Relaxed structures: CuInW2O8

In CuInW2O8, every O atom was replaced by S or Se. Each began in the structure of CuInW2O8, and the atoms and the lattice relaxed within its symmetry.

CuInW2O8 (C2/c), relaxed in PBEsol (GPAW):
{"group": "C2/c", "cell": {"a": 9.546, "b": 11.623, "c": 4.967, "beta": 91.49}, "sites": [["Cu", "4e", 0, 0.159, 0.75], ["In", "4e", 0, 0.3391, 0.25], ["O", "8f", 0.1178, 0.1877, 0.0964], ["O", "8f", 0.1289, 0.3169, 0.6031], ["O", "8f", 0.1409, 0.051, 0.5605], ["O", "8f", 0.1456, 0.4482, 0.0611], ["W", "8f", 0.2406, 0.0876, 0.2492]]}
